Relaxed structures: CdHg2Te3

In CdHg2Te3, every Cd atom was replaced by Mg or Zn. Each began in the structure of CdHg2Te3, and the atoms and the lattice relaxed within its symmetry.

CdHg2Te3 (I-4m2), relaxed in r2SCAN (our DFT code):
{"group": "I-4m2", "cell": {"a": 4.651, "c": 19.649}, "sites": [["Cd", "2b", 0, 0, 0.5], ["Hg", "4e", 0, 0, 0.1667], ["Te", "2d", 0, 0.5, 0.75], ["Te", "4f", 0, 0.5, 0.0829]]}

CdHg2Te3 (I-4m2), relaxed in SOGGA (VASP):
{"group": "I-4m2", "cell": {"a": 4.591, "c": 19.37}, "sites": [["Cd", "2b", 0, 0, 0.5], ["Hg", "4e", 0, 0, 0.1667], ["Te", "2d", 0, 0.5, 0.75], ["Te", "4f", 0, 0.5, 0.083]]}

CdHg2Te3 (I-4m2), relaxed in r2SCAN+D3(BJ) (our DFT code):
{"group": "I-4m2", "cell": {"a": 4.623, "c": 19.524}, "sites": [["Cd", "2b", 0, 0, 0.5], ["Hg", "4e", 0, 0, 0.1667], ["Te", "2d", 0, 0.5, 0.75], ["Te", "4f", 0, 0.5, 0.0829]]}

MgHg2Te3 (I-4m2), relaxed in r2SCAN (our DFT code):
{"group": "I-4m2", "cell": {"a": 4.64, "c": 19.46}, "sites": [["Hg", "4e", 0, 0, 0.1657], ["Mg", "2b", 0, 0, 0.5], ["Te", "2d", 0, 0.5, 0.75], ["Te", "4f", 0, 0.5, 0.0804]]}

MgHg2Te3 (I-4m2), relaxed in SOGGA (VASP):
{"group": "I-4m2", "cell": {"a": 4.59, "c": 19.234}, "sites": [["Hg", "4e", 0, 0, 0.1661], ["Mg", "2b", 0, 0, 0.5], ["Te", "2d", 0, 0.5, 0.75], ["Te", "4f", 0, 0.5, 0.0816]]}

MgHg2Te3 (I-4m2), relaxed in r2SCAN+D3(BJ) (our DFT code):
{"group": "I-4m2", "cell": {"a": 4.613, "c": 19.325}, "sites": [["Hg", "4e", 0, 0, 0.1656], ["Mg", "2b", 0, 0, 0.5], ["Te", "2d", 0, 0.5, 0.75], ["Te", "4f", 0, 0.5, 0.0803]]}

ZnHg2Te3 (I-4m2), relaxed in r2SCAN (our DFT code):
{"group": "I-4m2", "cell": {"a": 4.526, "c": 19.354}, "sites": [["Hg", "4e", 0, 0, 0.1623], ["Te", "2d", 0, 0.5, 0.75], ["Te", "4f", 0, 0.5, 0.074], ["Zn", "2b", 0, 0, 0.5]]}

ZnHg2Te3 (I-4m2), relaxed in SOGGA (VASP):
{"group": "I-4m2", "cell": {"a": 4.476, "c": 19.063}, "sites": [["Hg", "4e", 0, 0, 0.1623], ["Te", "2d", 0, 0.5, 0.75], ["Te", "4f", 0, 0.5, 0.0742], ["Zn", "2b", 0, 0, 0.5]]}

ZnHg2Te3 (I-4m2), relaxed in r2SCAN+D3(BJ) (our DFT code):
{"group": "I-4m2", "cell": {"a": 4.498, "c": 19.239}, "sites": [["Hg", "4e", 0, 0, 0.1622], ["Te", "2d", 0, 0.5, 0.75], ["Te", "4f", 0, 0.5, 0.0739], ["Zn", "2b", 0, 0, 0.5]]}

MgHg2Te3 (I-4m2), held on the lattice of CdHg2Te3, relaxed in r2SCAN (our DFT code):
{"group": "I-4m2", "cell": {"a": 4.651, "c": 19.647}, "sites": [["Hg", "4e", 0, 0, 0.1657], ["Mg", "2b", 0, 0, 0.5], ["Te", "2d", 0, 0.5, 0.75], ["Te", "4f", 0, 0.5, 0.0806]]}

MgHg2Te3 (I-4m2), held on the lattice of CdHg2Te3, relaxed in PBEsol (our DFT code):
{"group": "I-4m2", "cell": {"a": 4.607, "c": 19.443}, "sites": [["Hg", "4e", 0, 0, 0.1661], ["Mg", "2b", 0, 0, 0.5], ["Te", "2d", 0, 0.5, 0.75], ["Te", "4f", 0, 0.5, 0.0815]]}

MgHg2Te3 (I-4m2), held on the lattice of CdHg2Te3, relaxed in SOGGA (VASP):
{"group": "I-4m2", "cell": {"a": 4.591, "c": 19.371}, "sites": [["Hg", "4e", 0, 0, 0.1662], ["Mg", "2b", 0, 0, 0.5], ["Te", "2d", 0, 0.5, 0.75], ["Te", "4f", 0, 0.5, 0.0818]]}

MgHg2Te3 (I-4m2), held on the lattice of CdHg2Te3, relaxed in r2SCAN+D3(BJ) (our DFT code):
{"group": "I-4m2", "cell": {"a": 4.623, "c": 19.524}, "sites": [["Hg", "4e", 0, 0, 0.1657], ["Mg", "2b", 0, 0, 0.5], ["Te", "2d", 0, 0.5, 0.75], ["Te", "4f", 0, 0.5, 0.0804]]}
